Relaxed structures: Sr4Sn3Si

A uniaxial stress strained Sr4Sn3Si along [001]. Positive strain is tensile. Indices refer to the conventional cell of the ordered crystal (Pmm2). The atoms and the rest of the lattice relaxed, so that the only stress is the imposed one.

Sr4Sn3Si (Pmm2), relaxed in LDA (SIESTA):
{"group": "Pmm2", "cell": {"a": 4.332, "b": 4.892, "c": 11.695}, "sites": [["Si", "1d", 0.5, 0.5, 0.0641], ["Sn", "1a", 0, 0, 0.7216], ["Sn", "1b", 0, 0.5, 0.2089], ["Sn", "1c", 0.5, 0, 0.5569], ["Sr", "1a", 0, 0, 0.0049], ["Sr", "1b", 0, 0.5, 0.4996], ["Sr", "1c", 0.5, 0, 0.2696], ["Sr", "1d", 0.5, 0.5, 0.7864]]}

Sr4Sn3Si (Pmm2), -3% uniaxial strain along [001], relaxed in r2SCAN (VASP):
{"group": "Pmm2", "cell": {"a": 4.461, "b": 5.064, "c": 11.541}, "sites": [["Si", "1d", 0.5, 0.5, 0.0653], ["Sn", "1a", 0, 0, 0.7202], ["Sn", "1b", 0, 0.5, 0.2085], ["Sn", "1c", 0.5, 0, 0.558], ["Sr", "1a", 0, 0, 0.0064], ["Sr", "1b", 0, 0.5, 0.5027], ["Sr", "1c", 0.5, 0, 0.2668], ["Sr", "1d", 0.5, 0.5, 0.784]]}

Sr4Sn3Si (Pmm2), -3% uniaxial strain along [001], relaxed in PBEsol (VASP):
{"group": "Pmm2", "cell": {"a": 4.402, "b": 4.988, "c": 11.464}, "sites": [["Si", "1d", 0.5, 0.5, 0.0649], ["Sn", "1a", 0, 0, 0.7207], ["Sn", "1b", 0, 0.5, 0.209], ["Sn", "1c", 0.5, 0, 0.5573], ["Sr", "1a", 0, 0, 0.0059], ["Sr", "1b", 0, 0.5, 0.5016], ["Sr", "1c", 0.5, 0, 0.2674], ["Sr", "1d", 0.5, 0.5, 0.7851]]}

Sr4Sn3Si (Pmm2), -3% uniaxial strain along [001], relaxed in LDA (SIESTA):
{"group": "Pmm2", "cell": {"a": 4.361, "b": 4.928, "c": 11.345}, "sites": [["Si", "1d", 0.5, 0.5, 0.0636], ["Sn", "1a", 0, 0, 0.7221], ["Sn", "1b", 0, 0.5, 0.2107], ["Sn", "1c", 0.5, 0, 0.5555], ["Sr", "1a", 0, 0, 0.0063], ["Sr", "1b", 0, 0.5, 0.5015], ["Sr", "1c", 0.5, 0, 0.2673], ["Sr", "1d", 0.5, 0.5, 0.785]]}

Sr4Sn3Si (Pmm2), -1.5% uniaxial strain along [001], relaxed in r2SCAN (VASP):
{"group": "Pmm2", "cell": {"a": 4.443, "b": 5.049, "c": 11.719}, "sites": [["Si", "1d", 0.5, 0.5, 0.0654], ["Sn", "1a", 0, 0, 0.7202], ["Sn", "1b", 0, 0.5, 0.2078], ["Sn", "1c", 0.5, 0, 0.5586], ["Sr", "1a", 0, 0, 0.006], ["Sr", "1b", 0, 0.5, 0.502], ["Sr", "1c", 0.5, 0, 0.2676], ["Sr", "1d", 0.5, 0.5, 0.7845]]}

Sr4Sn3Si (Pmm2), -1.5% uniaxial strain along [001], relaxed in PBEsol (VASP):
{"group": "Pmm2", "cell": {"a": 4.387, "b": 4.97, "c": 11.642}, "sites": [["Si", "1d", 0.5, 0.5, 0.0652], ["Sn", "1a", 0, 0, 0.7206], ["Sn", "1b", 0, 0.5, 0.2082], ["Sn", "1c", 0.5, 0, 0.558], ["Sr", "1a", 0, 0, 0.0053], ["Sr", "1b", 0, 0.5, 0.5008], ["Sr", "1c", 0.5, 0, 0.2685], ["Sr", "1d", 0.5, 0.5, 0.7856]]}

Sr4Sn3Si (Pmm2), -1.5% uniaxial strain along [001], relaxed in LDA (SIESTA):
{"group": "Pmm2", "cell": {"a": 4.346, "b": 4.91, "c": 11.52}, "sites": [["Si", "1d", 0.5, 0.5, 0.0638], ["Sn", "1a", 0, 0, 0.7219], ["Sn", "1b", 0, 0.5, 0.2098], ["Sn", "1c", 0.5, 0, 0.5562], ["Sr", "1a", 0, 0, 0.0056], ["Sr", "1b", 0, 0.5, 0.5004], ["Sr", "1c", 0.5, 0, 0.2685], ["Sr", "1d", 0.5, 0.5, 0.7858]]}

Sr4Sn3Si (Pmm2), +1.5% uniaxial strain along [001], relaxed in r2SCAN (VASP):
{"group": "Pmm2", "cell": {"a": 4.416, "b": 5.021, "c": 12.076}, "sites": [["Si", "1d", 0.5, 0.5, 0.0659], ["Sn", "1a", 0, 0, 0.7198], ["Sn", "1b", 0, 0.5, 0.2061], ["Sn", "1c", 0.5, 0, 0.56], ["Sr", "1a", 0, 0, 0.0056], ["Sr", "1b", 0, 0.5, 0.5013], ["Sr", "1c", 0.5, 0, 0.2685], ["Sr", "1d", 0.5, 0.5, 0.7848]]}

Sr4Sn3Si (Pmm2), +1.5% uniaxial strain along [001], relaxed in PBEsol (VASP):
{"group": "Pmm2", "cell": {"a": 4.362, "b": 4.934, "c": 11.996}, "sites": [["Si", "1d", 0.5, 0.5, 0.0657], ["Sn", "1a", 0, 0, 0.7201], ["Sn", "1b", 0, 0.5, 0.2063], ["Sn", "1c", 0.5, 0, 0.5595], ["Sr", "1a", 0, 0, 0.0044], ["Sr", "1b", 0, 0.5, 0.4999], ["Sr", "1c", 0.5, 0, 0.27], ["Sr", "1d", 0.5, 0.5, 0.7861]]}

Sr4Sn3Si (Pmm2), +1.5% uniaxial strain along [001], relaxed in LDA (SIESTA):
{"group": "Pmm2", "cell": {"a": 4.32, "b": 4.873, "c": 11.871}, "sites": [["Si", "1d", 0.5, 0.5, 0.0643], ["Sn", "1a", 0, 0, 0.7213], ["Sn", "1b", 0, 0.5, 0.2079], ["Sn", "1c", 0.5, 0, 0.5577], ["Sr", "1a", 0, 0, 0.0044], ["Sr", "1b", 0, 0.5, 0.499], ["Sr", "1c", 0.5, 0, 0.2706], ["Sr", "1d", 0.5, 0.5, 0.7868]]}

Sr4Sn3Si (Pmm2), +3% uniaxial strain along [001], relaxed in r2SCAN (VASP):
{"group": "Pmm2", "cell": {"a": 4.405, "b": 5.006, "c": 12.255}, "sites": [["Si", "1d", 0.5, 0.5, 0.0662], ["Sn", "1a", 0, 0, 0.7195], ["Sn", "1b", 0, 0.5, 0.2051], ["Sn", "1c", 0.5, 0, 0.5609], ["Sr", "1a", 0, 0, 0.0055], ["Sr", "1b", 0, 0.5, 0.5014], ["Sr", "1c", 0.5, 0, 0.2687], ["Sr", "1d", 0.5, 0.5, 0.7847]]}

Sr4Sn3Si (Pmm2), +3% uniaxial strain along [001], relaxed in PBEsol (VASP):
{"group": "Pmm2", "cell": {"a": 4.351, "b": 4.917, "c": 12.174}, "sites": [["Si", "1d", 0.5, 0.5, 0.066], ["Sn", "1a", 0, 0, 0.7198], ["Sn", "1b", 0, 0.5, 0.2053], ["Sn", "1c", 0.5, 0, 0.5605], ["Sr", "1a", 0, 0, 0.0042], ["Sr", "1b", 0, 0.5, 0.4998], ["Sr", "1c", 0.5, 0, 0.2704], ["Sr", "1d", 0.5, 0.5, 0.7861]]}

Sr4Sn3Si (Pmm2), +3% uniaxial strain along [001], relaxed in LDA (SIESTA):
{"group": "Pmm2", "cell": {"a": 4.31, "b": 4.856, "c": 12.046}, "sites": [["Si", "1d", 0.5, 0.5, 0.0646], ["Sn", "1a", 0, 0, 0.7209], ["Sn", "1b", 0, 0.5, 0.2069], ["Sn", "1c", 0.5, 0, 0.5586], ["Sr", "1a", 0, 0, 0.0041], ["Sr", "1b", 0, 0.5, 0.4987], ["Sr", "1c", 0.5, 0, 0.2713], ["Sr", "1d", 0.5, 0.5, 0.787]]}

Sr4Sn3Si (Pmm2), +3% uniaxial strain along [001], other dimensions held, relaxed in r2SCAN (VASP):
{"group": "Pmm2", "cell": {"a": 4.428, "b": 5.035, "c": 12.255}, "sites": [["Si", "1d", 0.5, 0.5, 0.0662], ["Sn", "1a", 0, 0, 0.7195], ["Sn", "1b", 0, 0.5, 0.2052], ["Sn", "1c", 0.5, 0, 0.5609], ["Sr", "1a", 0, 0, 0.0057], ["Sr", "1b", 0, 0.5, 0.5019], ["Sr", "1c", 0.5, 0, 0.2682], ["Sr", "1d", 0.5, 0.5, 0.7844]]}

Sr4Sn3Si (Pmm2), +3% uniaxial strain along [001], other dimensions held, relaxed in PBEsol (VASP):
{"group": "Pmm2", "cell": {"a": 4.374, "b": 4.952, "c": 12.174}, "sites": [["Si", "1d", 0.5, 0.5, 0.066], ["Sn", "1a", 0, 0, 0.7198], ["Sn", "1b", 0, 0.5, 0.2053], ["Sn", "1c", 0.5, 0, 0.5605], ["Sr", "1a", 0, 0, 0.0045], ["Sr", "1b", 0, 0.5, 0.5003], ["Sr", "1c", 0.5, 0, 0.2699], ["Sr", "1d", 0.5, 0.5, 0.7858]]}

Sr4Sn3Si (Pmm2), +3% uniaxial strain along [001], other dimensions held, relaxed in LDA (SIESTA):
{"group": "Pmm2", "cell": {"a": 4.332, "b": 4.892, "c": 12.046}, "sites": [["Si", "1d", 0.5, 0.5, 0.0646], ["Sn", "1a", 0, 0, 0.7209], ["Sn", "1b", 0, 0.5, 0.207], ["Sn", "1c", 0.5, 0, 0.5585], ["Sr", "1a", 0, 0, 0.0044], ["Sr", "1b", 0, 0.5, 0.4992], ["Sr", "1c", 0.5, 0, 0.2707], ["Sr", "1d", 0.5, 0.5, 0.7866]]}
